Relaxed structures: HfAuIn

Films of HfAuIn with (110) faces were cut to different thicknesses. Each has the bulk's composition, and bare surfaces. Indices refer to the conventional cell of the ordered crystal (I4/mmm). The in-plane lattice was held at the bulk's, and all atoms relaxed.

The (110) surface of HfAuIn (I4/mmm), 4.8 Å film, relaxed in r2SCAN:
12
Lattice="11.5293 -0.0086 0 -1.0016 4.7088 0 0 0 15.3868" pbc="T T F"
Au 3.1 0.659 6.404
In 9.618 2.046 6.369
In 0.91 2.654 6.369
Au 7.428 4.041 6.404
Hf 6.56 1.395 6.668
Hf 3.968 3.305 6.668
Hf 4.469 0.951 8.719
Hf 6.059 3.75 8.719
In 1.411 0.3 9.018
Au 7.928 1.686 8.983
Au 2.599 3.014 8.983
In 9.117 4.4 9.018

The (110) surface of HfAuIn (I4/mmm), 4.8 Å film, relaxed in PBEsol:
12
Lattice="11.4726 -0.0001 0 -0.9932 4.6695 0 0 0 15.3868" pbc="T T F"
Au 3.103 0.66 6.43
In 9.573 2.036 6.438
In 0.906 2.633 6.438
Au 7.376 4.009 6.43
Hf 6.492 1.381 6.648
Hf 3.987 3.288 6.648
Hf 4.484 0.954 8.739
Hf 5.996 3.716 8.739
In 1.403 0.298 8.949
In 9.076 4.371 8.949
Au 7.873 1.675 8.957
Au 2.607 2.995 8.957

The (110) surface of HfAuIn (I4/mmm), 7.2 Å film, relaxed in r2SCAN:
18
Lattice="11.5293 -0.0086 0 -1.0016 4.7088 0 0 0 17.7737" pbc="T T F"
In 9.586 2.039 6.293
In 0.942 2.661 6.293
Au 3.221 0.685 6.42
Au 7.307 4.015 6.42
Hf 6.528 1.389 6.602
Hf 3.999 3.312 6.602
In 1.374 0.292 8.887
Hf 4.579 0.974 8.887
Au 8.032 1.709 8.887
Au 2.495 2.992 8.887
Hf 5.949 3.726 8.887
In 9.154 4.408 8.887
Hf 6.528 1.389 11.171
Hf 3.999 3.312 11.171
Au 3.221 0.685 11.354
Au 7.307 4.015 11.354
In 9.586 2.039 11.481
In 0.942 2.661 11.481

The (110) surface of HfAuIn (I4/mmm), 7.2 Å film, relaxed in PBEsol:
18
Lattice="11.4726 -0.0001 0 -0.9932 4.6695 0 0 0 17.7737" pbc="T T F"
In 9.541 2.029 6.36
In 0.938 2.64 6.36
Au 3.193 0.679 6.464
Au 7.286 3.99 6.464
Hf 6.471 1.376 6.598
Hf 4.008 3.293 6.598
In 1.363 0.29 8.887
Hf 4.565 0.971 8.887
Au 7.972 1.696 8.887
Au 2.507 2.974 8.887
Hf 5.915 3.698 8.887
In 9.116 4.379 8.887
Hf 6.471 1.376 11.176
Hf 4.008 3.293 11.176
Au 3.193 0.679 11.31
Au 7.286 3.99 11.31
In 9.541 2.029 11.414
In 0.938 2.64 11.414

The (110) surface of HfAuIn (I4/mmm), 9.5 Å film, relaxed in r2SCAN:
24
Lattice="11.5293 -0.0086 0 -1.0016 4.7088 0 0 0 20.1605" pbc="T T F"
In 9.59 2.04 6.225
In 0.938 2.66 6.225
Au 3.265 0.695 6.326
Au 7.262 4.006 6.326
Hf 6.559 1.395 6.681
Hf 3.968 3.305 6.681
In 1.368 0.291 8.657
In 9.16 4.409 8.657
Hf 4.56 0.97 8.896
Au 8.08 1.719 8.949
Au 2.448 2.982 8.949
Hf 5.968 3.73 8.896
Au 2.949 0.627 11.212
Au 7.579 4.073 11.212
Hf 6.469 1.376 11.264
Hf 4.059 3.324 11.264
In 9.66 2.055 11.503
In 0.867 2.645 11.503
Hf 4.469 0.951 13.48
Hf 6.059 3.75 13.48
Au 7.763 1.651 13.835
Au 2.765 3.049 13.835
In 1.439 0.306 13.935
In 9.089 4.394 13.935

The (110) surface of HfAuIn (I4/mmm), 9.5 Å film, relaxed in PBEsol:
24
Lattice="11.4726 -0.0001 0 -0.9932 4.6695 0 0 0 20.1605" pbc="T T F"
In 9.549 2.031 6.311
In 0.93 2.638 6.311
Au 3.208 0.682 6.41
Au 7.271 3.987 6.41
Hf 6.505 1.384 6.671
Hf 3.974 3.286 6.671
In 1.357 0.289 8.721
In 9.122 4.381 8.721
Hf 4.551 0.968 8.894
Au 8.014 1.705 8.95
Au 2.465 2.965 8.95
Hf 5.929 3.701 8.894
Au 2.962 0.63 11.211
Au 7.518 4.039 11.211
Hf 6.425 1.367 11.266
Hf 4.054 3.303 11.266
In 9.619 2.046 11.439
In 0.861 2.623 11.439
Hf 4.471 0.951 13.489
Hf 6.008 3.718 13.489
In 1.427 0.304 13.849
Au 7.768 1.652 13.75
Au 2.711 3.017 13.75
In 9.052 4.366 13.849
